Al2Ga2Se3S2 (Cm)

Al2Ga2Se3S2 was built from In4Se3S2 (C2/m) by replacing In by Al, then replacing 50% of the Al by Ga in an ordered pattern.

How was it computed?
The geometry is from r2SCAN (VASP, 450 eV cutoff) under symmetry constraints. Values from the machine-learned potential MACE-MPA-0 follow a separate relaxation.

Computing times, on virtual CPUs of a shared Intel Xeon server
Method | k-points | One run
r2SCAN (VASP) | 9×9×9 | not given
r2SCAN (GPAW) | 9×9×9 | 11 min on 8 CPUs
MS0 (VASP) | 9×9×9 | not given
HSE06 (VASP) | 8×8×8 | not given
MACE-MPA-0 | n/a | under 1 s on 1 CPU
One run is the wall time to compute the 9-atom cell from scratch, at fixed geometry with those k-points, plus any analysis of its bands, orbitals and charges, which differs between methods. HSE06 (VASP) takes its exact exchange from every second k-point along each axis.

The formation energy's elemental references include the S8 molecule. The density of states is a broadened average over interpolated bands, and can be 20% or more from the value at the Fermi level itself.

Where are the atoms?
The crystal is monoclinic (Cm). Its primitive cell in JSON:
{"lattice_angstrom": [[0.0, -3.6616, 0.0], [-6.3589, 1.8308, -0.0107], [-1.4956, 1.8308, -7.7697]], "species": ["S", "S", "Se", "Se", "Se", "Al", "Al", "Ga", "Ga"], "fractional": [[0.6098, 0.8313, 0.3884], [0.3804, 0.1534, 0.6075], [0.989, 0.9771, 0.001], [0.8183, 0.4266, 0.2099], [0.2046, 0.6144, 0.7948], [0.7945, 0.9115, 0.6775], [0.3975, 0.691, 0.1039], [0.1998, 0.0812, 0.3185], [0.606, 0.3135, 0.8985]]}

What does the calculation predict?
Formation energy (eV/atom): r2SCAN gives −0.705, MACE-MPA-0 gives −0.623
Volume per atom (Å³): r2SCAN gives 20.09, MACE-MPA-0 gives 21.42
Bulk modulus (GPa): MACE-MPA-0 gives 44
Density of states within 0.4 eV of E_F (states/eV per atom): r2SCAN gives 0.20

It has no band gap in r2SCAN, and the states at the Fermi level are mainly Ga s and Se p. It has none in HSE06 either.

What is known of its stability?
At 0 K, MACE-MPA-0 finds no imaginary vibration in a supercell of 36 atoms. Its r2SCAN energy of mixing from Al4Se3S2 and Ga4Se3S2 in the C2/m structure is −42 meV/atom.